Sn3Ge2Si (P3m1)

The starting structure is that of Ge (Fd-3m), with 1/2 of the Ge replaced by Sn and 1/6 of the Ge replaced by Si in one ordered arrangement.

The geometry is from PBE (VASP, 520 eV cutoff) under symmetry constraints. Values from the machine-learned potential MACE-MPA-0 follow a separate relaxation.

Computing times, on virtual CPUs of a shared server
Method | k-points | One run
PBE (VASP) | 9×9×3 | not given
MS2 (GPAW) | 9×9×3 | 2.7 min on 4 CPUs
PBE0 (PySCF) | 5×5×2 | not given
MACE-MPA-0 | n/a | under 1 s on 1 CPU
One run is the wall time to compute the 6-atom cell from scratch, at fixed geometry with those k-points, plus any analysis of its bands, orbitals and charges, which differs between methods.

The crystal is trigonal (P3m1). Its primitive cell in fractional coordinates:
a, b, c = 4.36, 4.36, 10.67 Å; α, β, γ = 90°, 90°, 120°
Si 0 0 0.9998
Ge 0.6667 0.3333 0.6683
Ge 0.3333 0.6667 0.3318
Sn 0.6667 0.3333 0.9204
Sn 0.3333 0.6667 0.5833
Sn 0 0 0.2465

Property | PBE | MACE-MPA-0
Formation energy (eV/atom) | 0.072 | 0.063
Volume per atom (Å³) | 29.27 | 28.04
Bulk modulus (GPa) | n/a | 59
Shear modulus (GPa) | n/a | 22
Highest TO phonon at Γ (cm⁻¹) | n/a | 303

It has no band gap in PBE. Local-orbital LDA in the program CP2K disagrees on the shear modulus, giving 39 GPa.

At 0 K, local-orbital LDA in the program CP2K finds no imaginary vibration at the zone centre. In PBE it is unstable against its elements.